Crystal record: CsRb6Na5O12 (Pmm2)

This crystal was derived from RbO (Immm) by making a 3 + 3 superlattice of Rb and Cs (001) planes, then replacing 83.3% of the Cs by Na in an ordered pattern.

How was it computed?
We optimised the atoms and lattice with plane-wave r2SCAN in VASP, keeping the symmetry. We then ran the hybrid HSE06@PBE (GPAW) on the result.

Computing times, on virtual CPUs of a shared server
Method | k-points | One run
r2SCAN (VASP) | 5×3×1 | not given
r2SCAN (GPAW) | 5×3×1 | 52 min on 8 CPUs
HSE06@PBE (GPAW) | 3×2×1 | 4.2 min on 8 CPUs
One run is the wall time to compute the 24-atom cell from scratch, at fixed geometry with those k-points, plus any analysis of its bands, orbitals and charges, which differs between methods.

A machine-learned potential finds that this structure, once disturbed, distorts and gains at least 23 meV per atom.

Where are the atoms?
The crystal is orthorhombic (Pmm2). Its primitive cell in fractional coordinates:
a, b, c = 3.87, 5.69, 20.52 Å; α, β, γ = 90°, 90°, 90°
O 0 0.3657 0.0199
O 0 0.3653 0.3418
O 0 0.3672 0.6583
O 0.5 0.8653 0.1507
O 0.5 0.8655 0.4769
O 0.5 0.8672 0.8389
O 0 0.6343 0.0199
O 0 0.6347 0.3418
O 0 0.6328 0.6583
O 0.5 0.1347 0.1507
O 0.5 0.1345 0.4769
O 0.5 0.1328 0.8389
Na 0 0 0.0927
Na 0 0 0.4171
Na 0.5 0.5 0.2798
Na 0.5 0.5 0.0831
Na 0.5 0.5 0.408
Rb 0 0 0.7521
Rb 0.5 0.5 0.571
Rb 0.5 0.5 0.9315
Rb 0.5 0.5 0.7485
Rb 0 0 0.5687
Rb 0 0 0.9296
Cs 0 0 0.2448

What does the calculation predict?
Method | Band gap (eV) | Formation energy (eV/atom) | Volume per atom (Å³) | Harmonic-mean electron mass (m_e)
r2SCAN | 1.78 | −1.113 | 18.83 | 2.055
HSE06@PBE | 3.15 | n/a | n/a | n/a

In r2SCAN the gap is indirect; the valence edge is mainly O p.

What is known of its stability?
At 0 K, the machine-learned potential MACE-MPA-0 finds it unstable, with imaginary vibration at the zone centre (down to 71i cm⁻¹).